Relaxed structures: Hf4Co7Ge6

In Hf4Co7Ge6, one Co atom in 14 (6-fold site) was replaced by Al or Zn. All runs used one cell of 34 atoms, in which the atoms and the lattice relaxed.

Al substituting for Co (6-fold site) in Hf4Co7Ge6 (Im-3m), 1 in 14, relaxed in PBEsol (Quantum ESPRESSO):
{"group": "Pm-3m", "cell": {"a": 7.793}, "sites": [["Al", "1a", 0, 0, 0], ["Co", "1b", 0.5, 0.5, 0.5], ["Co", "12h", 0, 0.2514, 0.5], ["Ge", "6e", 0, 0, 0.3293], ["Ge", "6f", 0.1817, 0.5, 0.5], ["Hf", "8g", 0.2508, 0.2508, 0.2508]]}

Zn substituting for Co (6-fold site) in Hf4Co7Ge6 (Im-3m), 1 in 14, relaxed in PBEsol (Quantum ESPRESSO):
{"group": "Pm-3m", "cell": {"a": 7.788}, "sites": [["Co", "1b", 0.5, 0.5, 0.5], ["Co", "12h", 0, 0.251, 0.5], ["Ge", "6e", 0, 0, 0.3286], ["Ge", "6f", 0.1817, 0.5, 0.5], ["Hf", "8g", 0.2508, 0.2508, 0.2508], ["Zn", "1a", 0, 0, 0]]}
